Relaxed structures: CdZn2SeTe2

Superlattices of CdZn2SeTe2 and HgZn2SeTe2 were built with (001) interfaces. Each has n planes of Cd and then n of Hg, and n was varied. Indices refer to the conventional cell of the ordered crystal (C222). Each stands free: its atoms and lattice relaxed, so the two kinds of layer share one in-plane lattice. The two pure crystals are given unstrained, in the same structure.

CdZn2SeTe2 (C222), relaxed in PBEsol:
{"group": "C222", "cell": {"a": 4.219, "b": 7.369, "c": 9.659}, "sites": [["Cd", "2c", 0, 0.5, 0.5], ["Se", "2b", 0, 0.5, 0], ["Te", "4k", 0.25, 0.25, 0.6895], ["Zn", "4k", 0.25, 0.25, 0.1448]]}

CdZn2SeTe2 (C222), relaxed in HSE06:
{"group": "C222", "cell": {"a": 4.271, "b": 7.43, "c": 9.816}, "sites": [["Cd", "2c", 0, 0.5, 0.5], ["Se", "2b", 0, 0.5, 0], ["Te", "4k", 0.25, 0.25, 0.6884], ["Zn", "4k", 0.25, 0.25, 0.1465]]}

CdZn2SeTe2 (C222), relaxed in HISS:
{"group": "C222", "cell": {"a": 4.249, "b": 7.395, "c": 9.772}, "sites": [["Cd", "2c", 0, 0.5, 0.5], ["Se", "2b", 0, 0.5, 0], ["Te", "4k", 0.25, 0.25, 0.6884], ["Zn", "4k", 0.25, 0.25, 0.1466]]}

CdHgZn4Se2Te4 (C222), 1 + 1 superlattice, unstable to distortion according to a learned potential, relaxed in PBEsol:
{"group": "C222", "cell": {"a": 4.224, "b": 7.374, "c": 19.337}, "sites": [["Cd", "2b", 0, 0.5, 0], ["Hg", "2c", 0, 0.5, 0.5], ["Se", "4j", 0, 0.5, 0.25], ["Te", "4k", 0.25, 0.25, 0.0948], ["Te", "4k", 0.25, 0.25, 0.5954], ["Zn", "4k", 0.25, 0.25, 0.3221], ["Zn", "4k", 0.25, 0.25, 0.8225]]}

CdHgZn4Se2Te4 (C222), 1 + 1 superlattice, unstable to distortion according to a learned potential, relaxed in HSE06:
{"group": "C222", "cell": {"a": 4.279, "b": 7.43, "c": 19.618}, "sites": [["Cd", "2b", 0, 0.5, 0], ["Hg", "2c", 0, 0.5, 0.5], ["Se", "4j", 0, 0.5, 0.2502], ["Te", "4k", 0.25, 0.25, 0.0943], ["Te", "4k", 0.25, 0.25, 0.5943], ["Zn", "4k", 0.25, 0.25, 0.3235], ["Zn", "4k", 0.25, 0.25, 0.8231]]}

CdHgZn4Se2Te4 (C222), 1 + 1 superlattice, unstable to distortion according to a learned potential, relaxed in HISS:
{"group": "C222", "cell": {"a": 4.257, "b": 7.396, "c": 19.514}, "sites": [["Cd", "2b", 0, 0.5, 0], ["Hg", "2c", 0, 0.5, 0.5], ["Se", "4j", 0, 0.5, 0.2503], ["Te", "4k", 0.25, 0.25, 0.0943], ["Te", "4k", 0.25, 0.25, 0.5941], ["Zn", "4k", 0.25, 0.25, 0.3237], ["Zn", "4k", 0.25, 0.25, 0.8231]]}

CdHgZn4Se2Te4 (C222), 2 + 2 superlattice, unstable to distortion according to a learned potential, relaxed in r2SCAN:
{"group": "C222", "cell": {"a": 4.252, "b": 7.443, "c": 39.23}, "sites": [["Cd", "4j", 0, 0.5, 0.1249], ["Hg", "4j", 0, 0.5, 0.3749], ["Se", "2b", 0, 0.5, 0], ["Se", "2c", 0, 0.5, 0.5], ["Se", "4j", 0, 0.5, 0.2499], ["Te", "4k", 0.25, 0.25, 0.1722], ["Te", "4k", 0.25, 0.25, 0.4226], ["Te", "4k", 0.25, 0.25, 0.6727], ["Te", "4k", 0.25, 0.25, 0.9223], ["Zn", "4k", 0.25, 0.25, 0.0364], ["Zn", "4k", 0.25, 0.25, 0.2862], ["Zn", "4k", 0.25, 0.25, 0.5363], ["Zn", "4k", 0.25, 0.25, 0.7865]]}

CdHgZn4Se2Te4 (C222), 2 + 2 superlattice, unstable to distortion according to a learned potential, relaxed in PBEsol:
{"group": "C222", "cell": {"a": 4.228, "b": 7.384, "c": 38.573}, "sites": [["Cd", "4j", 0, 0.5, 0.1249], ["Hg", "4j", 0, 0.5, 0.3749], ["Se", "2b", 0, 0.5, 0], ["Se", "2c", 0, 0.5, 0.5], ["Se", "4j", 0, 0.5, 0.2499], ["Te", "4k", 0.25, 0.25, 0.1723], ["Te", "4k", 0.25, 0.25, 0.4227], ["Te", "4k", 0.25, 0.25, 0.6728], ["Te", "4k", 0.25, 0.25, 0.9224], ["Zn", "4k", 0.25, 0.25, 0.0362], ["Zn", "4k", 0.25, 0.25, 0.2859], ["Zn", "4k", 0.25, 0.25, 0.5361], ["Zn", "4k", 0.25, 0.25, 0.7863]]}

CdHgZn4Se2Te4 (C222), 2 + 2 superlattice, unstable to distortion according to a learned potential, relaxed in HSE06:
{"group": "C222", "cell": {"a": 4.282, "b": 7.438, "c": 39.169}, "sites": [["Cd", "4j", 0, 0.5, 0.1251], ["Hg", "4j", 0, 0.5, 0.3751], ["Se", "2b", 0, 0.5, 0], ["Se", "2c", 0, 0.5, 0.5], ["Se", "4j", 0, 0.5, 0.2502], ["Te", "4k", 0.25, 0.25, 0.1722], ["Te", "4k", 0.25, 0.25, 0.4223], ["Te", "4k", 0.25, 0.25, 0.6721], ["Te", "4k", 0.25, 0.25, 0.9221], ["Zn", "4k", 0.25, 0.25, 0.0367], ["Zn", "4k", 0.25, 0.25, 0.2868], ["Zn", "4k", 0.25, 0.25, 0.5366], ["Zn", "4k", 0.25, 0.25, 0.7865]]}

CdHgZn4Se2Te4 (C222), 2 + 2 superlattice, unstable to distortion according to a learned potential, relaxed in HISS:
{"group": "C222", "cell": {"a": 4.259, "b": 7.402, "c": 38.976}, "sites": [["Cd", "4j", 0, 0.5, 0.1252], ["Hg", "4j", 0, 0.5, 0.3752], ["Se", "2b", 0, 0.5, 0], ["Se", "2c", 0, 0.5, 0.5], ["Se", "4j", 0, 0.5, 0.2503], ["Te", "4k", 0.25, 0.25, 0.1724], ["Te", "4k", 0.25, 0.25, 0.4223], ["Te", "4k", 0.25, 0.25, 0.6719], ["Te", "4k", 0.25, 0.25, 0.922], ["Zn", "4k", 0.25, 0.25, 0.0367], ["Zn", "4k", 0.25, 0.25, 0.287], ["Zn", "4k", 0.25, 0.25, 0.5367], ["Zn", "4k", 0.25, 0.25, 0.7864]]}

HgZn2SeTe2 (C222), unstable to distortion according to a learned potential, relaxed in PBEsol:
{"group": "C222", "cell": {"a": 4.236, "b": 7.389, "c": 9.637}, "sites": [["Hg", "2c", 0, 0.5, 0.5], ["Se", "2b", 0, 0.5, 0], ["Te", "4k", 0.25, 0.25, 0.6909], ["Zn", "4k", 0.25, 0.25, 0.1446]]}

HgZn2SeTe2 (C222), unstable to distortion according to a learned potential, relaxed in HSE06:
{"group": "C222", "cell": {"a": 4.289, "b": 7.443, "c": 9.779}, "sites": [["Hg", "2c", 0, 0.5, 0.5], ["Se", "2b", 0, 0.5, 0], ["Te", "4k", 0.25, 0.25, 0.689], ["Zn", "4k", 0.25, 0.25, 0.1466]]}

HgZn2SeTe2 (C222), unstable to distortion according to a learned potential, relaxed in HISS:
{"group": "C222", "cell": {"a": 4.265, "b": 7.404, "c": 9.727}, "sites": [["Hg", "2c", 0, 0.5, 0.5], ["Se", "2b", 0, 0.5, 0], ["Te", "4k", 0.25, 0.25, 0.6886], ["Zn", "4k", 0.25, 0.25, 0.1469]]}
